Crystal record: In2Fe4O9 (Pbam)

The starting structure is that of Bi2Fe2Ga2O9 (Pbam), with Bi replaced by Fe, and Ga replaced by In.

VASP relaxed the atoms and the lattice in PBE+U, with PBE PAW potentials (O, Fe_pv, In_d), a 520 eV cutoff, Gaussian smearing of 0.05 eV, U = 5.3 eV on Fe d and 3×3×4 k-points along the computed cell's own vectors. r2SCAN was run once at that geometry, with no U, from the same starting spins. The spins are collinear and spin–orbit coupling is left out, so no moment has an orbital part. An atom's moment is the part within a sphere round it, so the atoms' moments needn't add up to the cell's. In a test, such moments on V to Ni lay typically 0.2 to 0.4 μB from measured ordered moments. In a test, a search of spin orders like the one below ended with antiparallel spins for three in four known antiferromagnets, and with parallel ones for seven in eight ferromagnets.

Computing times, on virtual CPUs of a shared Intel Xeon server
Method | k-points | Work | Runs | Total CPU time
PBE+U (VASP) | 3×3×4 | 1 cell of 30 atoms, relaxed | 7 | 6.6 h
r2SCAN (VASP) | 3×3×4 | 1 cell of 30 atoms, fixed geometry | 1 | 2.2 h
A total includes any relaxation, mostly from another method's geometry, and further runs for band edges, spin states, other properties or references, whose cells and meshes can differ.

A machine-learned potential finds that the relaxed structure, once disturbed, distorts and gains about 95 meV per atom or more. The atoms moved far, or the cell changed much in shape, as it relaxed. So its bonds may not be those of the starting structure. The PBE+U formation energy is against the pure elements, each relaxed by the same method but with no U on Fe. It includes the fitted corrections of Wang et al. (2021) that the Materials Project uses: −0.687 eV for each O and −2.256 eV for each Fe. In a test on known compounds, such values lay typically 0.05 eV per atom from measured enthalpies, and over 0.18 in one case of ten. It doesn't show whether the crystal is stable against other compounds.

Net spin moment of the 30-atom cell: PBE+U gives 0.00 μB, r2SCAN gives 0.00 μB
Formation energy: PBE+U gives −1.542 eV/atom
Volume: PBE+U gives 15.50 Å³ per atom

In PBE+U the state given has antiparallel spins that cancel, and a gap at the computed k-points. Its spins started with sizes of 5 μB on Fe. The crystal was first relaxed from a start with parallel spins, and two other patterns of signs were then tried at that geometry. The lower lay 128 meV per atom of Fe below the first state, so it was relaxed in its turn and is the one given. The first had parallel spins, with a net moment of 40.00 μB for this cell. An order that wasn't tried may lie lower. The relaxation kept the symmetry of the atoms and their starting spins. Any distortions of under 0.02 Å were then averaged out.

The crystal is orthorhombic, Pbam (No. 55), with a = 8.461 Å, b = 8.620 Å, c = 6.378 Å. These and the sites are of the conventional cell, and the computed one has 30 atoms.

Element | Site | Position | Spin moment in PBE+U (μB) | Spin moment in r2SCAN (μB)
O | 8i | 0.3514, 0.3172, 0.2372 | −0.09 | −0.12
O | 4g | 0.1314, 0.0892, 0 | −0.07 | −0.10
O | 2d | 0, 1/2, 1/2 | 0.00 | 0.00
O | 4h | 0.1087, 0.1052, 1/2 | 0.18 | 0.24
Fe | 4e | 0, 0, 0.2560 | 4.28 | 4.08
Fe | 4g | 0.2396, 0.2713, 0 | −4.12 | −3.88
In | 4h | 0.3455, 0.1723, 1/2 | 0.00 | 0.00